Relaxed structures: ScSbSe2Te

In ScSbSe2Te, every Sb atom was replaced by As, In or Bi. Each began in the structure of ScSbSe2Te, and the atoms and the lattice relaxed within its symmetry.

ScSbSe2Te (R3m), relaxed in r2SCAN+rVV10 (VASP):
{"group": "R3m", "cell": {"a": 4.022, "c": 29.261}, "sites": [["Sb", "3a", 0, 0, 0.3919], ["Sc", "3a", 0, 0, 0.6011], ["Se", "3a", 0, 0, 0.7767], ["Se", "3a", 0, 0, 0.9894], ["Te", "3a", 0, 0, 0.2118]]}

ScSbSe2Te (R3m), relaxed in LDA (SIESTA):
{"group": "R3m", "cell": {"a": 3.971, "c": 28.442}, "sites": [["Sb", "3a", 0, 0, 0.393], ["Sc", "3a", 0, 0, 0.5999], ["Se", "3a", 0, 0, 0.781], ["Se", "3a", 0, 0, 0.988], ["Te", "3a", 0, 0, 0.2091]]}

ScAsSe2Te (R3m), relaxed in PBE+D3(BJ) (VASP):
{"group": "R3m", "cell": {"a": 3.861, "c": 27.865}, "sites": [["As", "3a", 0, 0, 0.6067], ["Sc", "3a", 0, 0, 0.3982], ["Se", "3a", 0, 0, 0.0067], ["Se", "3a", 0, 0, 0.2238], ["Te", "3a", 0, 0, 0.7937]]}

ScAsSe2Te (R3m), relaxed in r2SCAN+rVV10 (VASP):
{"group": "R3m", "cell": {"a": 3.897, "c": 28.522}, "sites": [["As", "3a", 0, 0, 0.3922], ["Sc", "3a", 0, 0, 0.6027], ["Se", "3a", 0, 0, 0.7731], ["Se", "3a", 0, 0, 0.9935], ["Te", "3a", 0, 0, 0.2095]]}

ScInSe2Te (R3m), relaxed in PBE+D3(BJ) (VASP):
{"group": "R3m", "cell": {"a": 3.971, "c": 28.387}, "sites": [["In", "3a", 0, 0, 0.6061], ["Sc", "3a", 0, 0, 0.3993], ["Se", "3a", 0, 0, 0.0073], ["Se", "3a", 0, 0, 0.2259], ["Te", "3a", 0, 0, 0.7905]]}

ScInSe2Te (R3m), relaxed in r2SCAN+rVV10 (VASP):
{"group": "R3m", "cell": {"a": 3.992, "c": 29.048}, "sites": [["In", "3a", 0, 0, 0.6073], ["Sc", "3a", 0, 0, 0.3983], ["Se", "3a", 0, 0, 0.0065], ["Se", "3a", 0, 0, 0.2293], ["Te", "3a", 0, 0, 0.7876]]}

ScBiSe2Te (R3m), relaxed in r2SCAN+rVV10 (VASP):
{"group": "R3m", "cell": {"a": 4.075, "c": 29.574}, "sites": [["Bi", "3a", 0, 0, 0.3918], ["Sc", "3a", 0, 0, 0.6005], ["Se", "3a", 0, 0, 0.7779], ["Se", "3a", 0, 0, 0.9879], ["Te", "3a", 0, 0, 0.2128]]}

ScBiSe2Te (R3m), relaxed in LDA (SIESTA):
{"group": "R3m", "cell": {"a": 4.019, "c": 28.687}, "sites": [["Bi", "3a", 0, 0, 0.607], ["Sc", "3a", 0, 0, 0.4008], ["Se", "3a", 0, 0, 0.0135], ["Se", "3a", 0, 0, 0.2177], ["Te", "3a", 0, 0, 0.79]]}

ScAsSe2Te (R3m), held on the lattice of ScSbSe2Te, relaxed in PBE+D3(BJ) (VASP):
{"group": "R3m", "cell": {"a": 3.983, "c": 28.621}, "sites": [["As", "3a", 0, 0, 0.6087], ["Sc", "3a", 0, 0, 0.3966], ["Se", "3a", 0, 0, 0.0066], ["Se", "3a", 0, 0, 0.2286], ["Te", "3a", 0, 0, 0.7886]]}

ScAsSe2Te (R3m), held on the lattice of ScSbSe2Te, relaxed in r2SCAN+rVV10 (VASP):
{"group": "R3m", "cell": {"a": 4.022, "c": 29.275}, "sites": [["As", "3a", 0, 0, 0.3901], ["Sc", "3a", 0, 0, 0.6044], ["Se", "3a", 0, 0, 0.7682], ["Se", "3a", 0, 0, 0.9935], ["Te", "3a", 0, 0, 0.2147]]}
